Relaxed structures: LiAlS2

One point defect at a time was put into LiAlS2: Al vacancy; Al interstitial; H interstitial. The perfect cell has 28 atoms. Its lattice was held, and the atoms relaxed.

LiAlS2 (R3m), relaxed in PBEsol (GPAW):
{"group": "R3m", "cell": {"a": 3.761, "c": 19.252}, "sites": [["Al", "3a", 0, 0, 0.5103], ["Li", "3a", 0, 0, 0.9926], ["S", "3a", 0, 0, 0.1262], ["S", "3a", 0, 0, 0.6209]]}

A neutral Al vacancy in LiAlS2 (R3m), 28-atom cell, spin-polarized, relaxed in PBEsol (GPAW):
27
Lattice="-1.8807 5.4292 -6.4174 -5.6422 1.0858 6.4174 3.7615 4.3434 6.4174" pbc="T T T"
S -2.022 5.329 -4.141
S -0.623 6.47 -1.19
S -0.222 4.438 -1.042
S -3.765 4.515 -0.975
Li -3.647 6.673 -0.235
Li -2.104 3.3 0.04
Li 1.179 5.918 0.413
S -2.073 3.368 2.445
S -3.876 6.624 2.39
S -0.127 6.462 2.525
Al -5.824 5.508 3.112
Al -3.804 2.254 3.339
Al -0.012 8.702 3.287
Al -3.939 8.807 3.298
Al -2.075 5.401 3.39
Al 1.78 5.418 3.475
S -3.8 2.194 5.502
S -3.742 8.795 5.476
S -2.153 5.528 5.569
S 1.794 5.484 5.625
Li 3.698 4.427 6.336
Li -1.777 7.714 6.278
Li -0.184 4.661 6.411
Li -3.866 4.253 6.46
S -0.073 4.371 8.848
S -3.821 4.497 8.868
S -2.009 7.61 8.861

A neutral Al interstitial in LiAlS2 (R3m), 28-atom cell, relaxed in PBEsol (GPAW):
{"group": "R3", "cell": {"a": 9.952, "c": 19.252}, "sites": [["Al", "3a", 0, 0, 0.2009], ["Al", "3a", 0, 0, 0.3351], ["Al", "9b", 0.0469, 0.8108, 0.0365], ["Al", "9b", 0.1448, 0.4345, 0.3692], ["Li", "3a", 0, 0, 0.8578], ["Li", "9b", 0.032, 0.8249, 0.518], ["Li", "9b", 0.1151, 0.3721, 0.8573], ["S", "3a", 0, 0, 0.4506], ["S", "3a", 0, 0, 0.9915], ["S", "9b", 0.0441, 0.8065, 0.6536], ["S", "9b", 0.0543, 0.822, 0.1526], ["S", "9b", 0.1177, 0.3978, 0.985], ["S", "9b", 0.1732, 0.4245, 0.4795]]}

A neutral H interstitial in LiAlS2 (R3m), 28-atom cell, relaxed in PBEsol (GPAW):
29
Lattice="-1.8807 5.4292 -6.4174 -5.6422 1.0858 6.4174 3.7615 4.3434 6.4174" pbc="T T T"
S -1.927 5.426 -3.954
S -0.057 4.175 -0.955
S -3.816 4.452 -0.842
S -1.855 7.477 -0.805
Li -3.873 6.631 -0.094
Li -2.062 3.243 -0.038
Li 0.037 6.434 0.007
S -1.887 3.238 2.499
S -3.771 6.52 2.465
S -0.006 6.51 2.502
Al -5.672 5.413 3.233
Al -3.779 2.158 3.392
Al -1.891 5.42 3.413
Al -0.045 8.69 3.435
Al -0.03 2.135 3.47
Al 1.851 5.425 3.474
Al -3.787 8.67 3.459
H -5.101 3.936 5.438
S -3.909 2.324 5.555
S -1.81 5.429 5.552
S 1.868 5.433 5.615
S -3.783 8.617 5.599
Li 0.024 4.249 6.323
Li -1.86 7.592 6.307
Li -3.802 10.793 6.327
Li -3.564 4.44 6.531
S -0.045 4.337 8.91
S -1.914 7.554 8.863
S -3.8 4.335 8.964
